In2Ga5P7 (I-4m2)

This crystal was modelled from In2Ga5Sb7 (I-4m2; itself made from GaSb by substitution) by replacing Sb by P.

Method
The geometry is from r2SCAN (500 eV cutoff) under symmetry constraints. Single-point runs followed with the hybrid HSE06. Values from PBEsol follow a separate relaxation.

Computing times, on virtual CPUs of a shared AMD EPYC server
Method | k-points | One run
r2SCAN | 6×6×6 | 2 min on 1 CPU
PBEsol | 6×6×6 | 65 s on 1 CPU
HSE03+SOC | 3×3×3 | 3.2 min on 6 CPUs
HSE06 | 3×3×3 | 66 s on 2 CPUs
One run is the wall time to compute the 14-atom cell from scratch, at fixed geometry with those k-points, plus any analysis of its bands, orbitals and charges, which differs between methods.

The formation energy's elemental references include orthorhombic P. For the thermal conductivity, force constants were fitted to randomly displaced supercells, with k-meshes of their own, for the phonons' Boltzmann equation with three-phonon, four-phonon and isotope scattering. The crystal is perfect, ordered and at its 0 K volume, and conduction and scattering by electrons are left out. With r2SCAN or PBEsol, half of about 90 measured crystals came within a fifth and nine in ten within a factor of 2, not counting the softest and most anharmonic, for which no value is given. A random alloy can conduct several times less than an ordered one, and tens of times less if its masses differ widely. A learned potential lacks long-range dipole forces, and is typically 10 to 25% from DFT.

Structure
Tetragonal, I-4m2 (No. 119), with a = 3.938 Å, c = 39.251 Å
Ga 4e (0, 0, 0.1478), 4e (0, 0, 0.2841), 2a (0, 0, 0)
In 4e (0, 0, 0.4261)
P 4f (0, 1/2, 0.1819), 2d (1/2, 0, 1/4), 4f (1/2, 0, 0.1140), 4f (0, 1/2, 0.0338)

Properties
Method | Band gap (eV) | Formation energy (eV/atom) | Volume per atom (Å³) | Mean lattice thermal conductivity at 300 K (W/(m K))
r2SCAN | 1.64 | −0.460 | 21.74 | 40.8
HSE06 | 2.10 | n/a | n/a | n/a
PBEsol | 1.19 | −0.332 | 21.54 | n/a

In r2SCAN the gap is direct; the valence edge is mainly P p; the conduction edge is mainly Ga s and P s.

Stability
At 0 K, r2SCAN finds no imaginary vibration at the zone centre.